Relaxed structures: Hf3Ge2

One point defect at a time was put into Hf3Ge2: Ge vacancy; Hf vacancy (6-fold site); N interstitial. The perfect cell has 30 atoms. Its lattice was held, and the atoms relaxed.

A neutral Ge vacancy in Hf3Ge2 (P4/mbm), 30-atom cell, relaxed in r2SCAN:
{"group": "Amm2", "cell": {"a": 11.105, "b": 10.063, "c": 10.063}, "sites": [["Ge", "2a", 0, 0, 0.8762], ["Ge", "4c", 0.3301, 0, 0.13], ["Ge", "4c", 0.3332, 0, 0.8679], ["Ge", "4d", 0, 0.1307, 0.5018], ["Ge", "8f", 0.3323, 0.1309, 0.4997], ["Hf", "2b", 0.5, 0, 0.3286], ["Hf", "2b", 0.5, 0, 0.6691], ["Hf", "4c", 0.1648, 0, 0.3313], ["Hf", "4c", 0.1649, 0, 0.6703], ["Hf", "4d", 0, 0.2462, 0.2506], ["Hf", "4e", 0.5, 0.1698, 0.9993], ["Hf", "8f", 0.165, 0.1697, 0.9983], ["Hf", "8f", 0.3289, 0.2496, 0.2502]]}

A neutral Hf vacancy (6-fold site) in Hf3Ge2 (P4/mbm), 30-atom cell, relaxed in r2SCAN:
{"group": "Amm2", "cell": {"a": 11.105, "b": 10.063, "c": 10.063}, "sites": [["Ge", "2b", 0.5, 0, 0.1311], ["Ge", "2b", 0.5, 0, 0.8701], ["Ge", "4c", 0.1583, 0, 0.8616], ["Ge", "4c", 0.169, 0, 0.1285], ["Ge", "4e", 0.5, 0.1312, 0.5021], ["Ge", "8f", 0.1659, 0.1297, 0.5014], ["Hf", "2a", 0, 0, 0.3273], ["Hf", "4c", 0.333, 0, 0.6718], ["Hf", "4c", 0.3333, 0, 0.3315], ["Hf", "4d", 0, 0.1699, 0.0016], ["Hf", "4e", 0.5, 0.2499, 0.7507], ["Hf", "8f", 0.1672, 0.25, 0.2505], ["Hf", "8f", 0.3319, 0.17, 0.9995]]}

A neutral N interstitial in Hf3Ge2 (P4/mbm), 30-atom cell, relaxed in r2SCAN:
{"group": "P4/m", "cell": {"a": 7.116, "c": 11.105}, "sites": [["Ge", "4k", 0.1315, 0.3693, 0.5], ["Ge", "8l", 0.1261, 0.3662, 0.1691], ["Hf", "1b", 0, 0, 0.5], ["Hf", "1d", 0.5, 0.5, 0.5], ["Hf", "2g", 0, 0, 0.1589], ["Hf", "2h", 0.5, 0.5, 0.1854], ["Hf", "4j", 0.1802, 0.6623, 0], ["Hf", "8l", 0.1673, 0.671, 0.334], ["N", "1c", 0.5, 0.5, 0]]}

A neutral N interstitial in Hf3Ge2 (P4/mbm), 30-atom cell, relaxed in PBEsol:
{"group": "P4/m", "cell": {"a": 7.081, "c": 10.96}, "sites": [["Ge", "4k", 0.1315, 0.3699, 0.5], ["Ge", "8l", 0.1257, 0.3661, 0.1693], ["Hf", "1b", 0, 0, 0.5], ["Hf", "1d", 0.5, 0.5, 0.5], ["Hf", "2g", 0, 0, 0.1587], ["Hf", "2h", 0.5, 0.5, 0.1877], ["Hf", "4j", 0.1829, 0.6613, 0], ["Hf", "8l", 0.1677, 0.6718, 0.3342], ["N", "1c", 0.5, 0.5, 0]]}
